Computed properties of YZnGa (P-6m2)

This crystal was derived from YZnGa (P63/mmc) by relaxing it anew from a structure of space group P-6m2.

We optimised the atoms and lattice with plane-wave PBEsol in GPAW, keeping the symmetry. For comparison we relaxed it with the machine-learned potential PET-OMAD-S, r2SCAN (VASP) and BEEF-vdW (VASP).

Computing times, on virtual CPUs of a shared AMD EPYC server
Method | k-points | One run
PBEsol (GPAW) | 10×10×11 | 42 s on 2 CPUs
BEEF-vdW (VASP) | 10×10×11 | not given
r2SCAN (VASP) | 10×10×11 | not given
RPA@r2SCAN (VASP) | n/a | not given
PET-OMAD-S | n/a | under 1 s on 1 CPU
One run is the wall time to compute the 3-atom cell from scratch, at fixed geometry with those k-points, plus any analysis of its bands, orbitals and charges, which differs between methods. The RPA's time for a cell covers about twenty starts of its program, on the primitive cell and several k-meshes, which count as one run.

A machine-learned potential finds that this structure, once disturbed, distorts and gains at least 21 meV per atom. The Fermi velocity is from interpolated bands, which at times puts it 10 to 20% too low. BEEF-vdW is a GGA with nonlocal correlation for dispersion forces, fitted with surface chemistry in mind. The density of states is a broadened average over interpolated bands, and can be 20% or more from the value at the Fermi level itself.

data_YZnGa
_symmetry_space_group_name_H-M 'P-6m2'
_symmetry_Int_Tables_number 187
_cell_length_a 4.348
_cell_length_b 4.348
_cell_length_c 3.56
_cell_angle_alpha 90
_cell_angle_beta 90
_cell_angle_gamma 120
loop_
_atom_site_label
_atom_site_fract_x
_atom_site_fract_y
_atom_site_fract_z
Zn1 0.3333 0.6667 0.5
Ga1 0.6667 0.3333 0.5
Y1 0 0 0

At 0 K, PET-OMAD-S finds it unstable, with imaginary vibration in a supercell of 24 atoms (down to 87i cm⁻¹). In PBEsol another structure, of space group P63/mmc, lies 8 meV/atom lower. The RPA's numerical error is about 5 meV per atom in a crystal with a clear gap and 15 in one without, or at times three times that, so it doesn't resolve smaller differences. In RPA@r2SCAN (VASP), at the PBEsol geometry and so with some strain energy, this crystal's formation energy from the elements is −0.613 eV/atom, and another structure, of space group P63/mmc, lies 15 meV/atom lower.

Formation energy (eV/atom): PBEsol gives −0.601, PET-OMAD-S gives −0.606, r2SCAN gives −0.651
Volume per atom (Å³): PBEsol gives 19.43, PET-OMAD-S gives 19.46, r2SCAN gives 20.04, BEEF-vdW gives 20.47
Bulk modulus (GPa): PET-OMAD-S gives 73
Density of states at E_F (states/eV per atom): PBEsol gives 0.58, r2SCAN gives 0.53, BEEF-vdW gives 0.60
Mean Fermi velocity (10⁵ m/s): PBEsol gives 5.3, r2SCAN gives 5.9, BEEF-vdW gives 5.2

It has no band gap in PBEsol.